Orthorhombic TmVSi2O7 from first principles

The starting structure is that of GdMnGe2O7 (Cmme), with Gd replaced by Tm, Mn replaced by V, and Ge replaced by Si.

VASP relaxed the atoms and the lattice in PBE+U, with PBE PAW potentials (O, Si, V_pv, Tm_3), a 520 eV cutoff, Gaussian smearing of 0.05 eV, U = 3.25 eV on V d and 4×4×5 k-points along the computed cell's own vectors. r2SCAN was run once at that geometry, with no U, from the same starting spins. The spins are collinear and spin–orbit coupling is left out, so no moment has an orbital part. An atom's moment is the part within a sphere round it, so the atoms' moments needn't add up to the cell's. In a test, such moments on V to Ni lay typically 0.2 to 0.4 μB from measured ordered moments. In a test, a search of spin orders like the one below ended with antiparallel spins for three in four known antiferromagnets, and with parallel ones for seven in eight ferromagnets.

Computing times, on virtual CPUs of a shared server
Method | k-points | Work | Runs | Total CPU time
PBE+U (VASP) | 4×4×5 | 1 cell of 22 atoms, relaxed | 5 | 2.3 h
r2SCAN (VASP) | 4×4×5 | 1 cell of 22 atoms, fixed geometry | 1 | 54 min
A total includes any relaxation, mostly from another method's geometry, and further runs for band edges, spin states, other properties or references, whose cells and meshes can differ.

The 4f electrons of Tm are frozen in the core, as in Tm³⁺, so no computed moment includes theirs. By Hund's rules the free ion has 7 μB, from spin and orbit together, and a crystal's field can lower that. The PBE+U formation energy is against the pure elements, each relaxed by the same method but with no U on V. It includes the fitted corrections of Wang et al. (2021) that the Materials Project uses: −0.687 eV for each O and −1.700 eV for each V. In a test on known compounds, such values lay typically 0.05 eV per atom from measured enthalpies, and over 0.18 in one case of ten. It doesn't show whether the crystal is stable against other compounds.

The crystal is orthorhombic (Cmme). Its 22-atom cell in POSCAR format:
TmVSi2O7
1.0
3.8652 -6.6532 0
3.8652 6.6532 0
0 0 4.5998
O Si V Tm
14 4 2 2
Direct
0.25 0.75 0.3253
0.75 0.25 0.6747
0.3063 0.0245 0.7436
0.1937 0.4755 0.7436
0.4755 0.1937 0.2564
0.0245 0.3063 0.2564
0.4466 0.5534 0.2588
0.0534 0.9466 0.2588
0.9466 0.0534 0.7412
0.5534 0.4466 0.7412
0.5245 0.8063 0.7436
0.9755 0.6937 0.7436
0.6937 0.9755 0.2564
0.8063 0.5245 0.2564
0.1361 0.8639 0.5172
0.3639 0.6361 0.5172
0.6361 0.3639 0.4828
0.8639 0.1361 0.4828
0 0.5 0
0.5 0 0
0.75 0.75 0
0.25 0.25 0

Spin moments in μB, without the 4f electrons of Tm, in the same order of atoms:
PBE+U: 0.00 0.00 0.00 0.00 0.00 0.00 0.00 0.00 0.00 0.00 0.00 0.00 0.00 0.00 0.00 0.00 0.00 0.00 1.88 −1.88 0.00 0.00
r2SCAN: 0.00 0.00 −0.01 0.01 −0.01 0.01 0.00 0.00 0.00 0.00 −0.01 0.01 −0.01 0.01 0.00 0.00 0.00 0.00 1.83 −1.83 0.00 0.00

Property | Method and value
Net spin moment of the 22-atom cell, without the 4f electrons of Tm | PBE+U gives 0.00 μB, r2SCAN gives 0.00 μB
Formation energy | PBE+U gives −3.227 eV/atom
Volume | PBE+U gives 10.75 Å³ per atom

In PBE+U the state given has antiparallel spins that cancel, and a gap at the computed k-points. Its spins started with sizes of 3 μB on V. The crystal was first relaxed from a start with parallel spins, and one other pattern of signs was then tried at that geometry. That lay 7 meV per atom of V below the first state, so it was relaxed in its turn and is the one given. The first had parallel spins, with a net moment of 4.00 μB for this cell. So small a difference leaves the true order open. The relaxation kept the symmetry of the atoms and their starting spins. Any distortions of under 0.02 Å were then averaged out.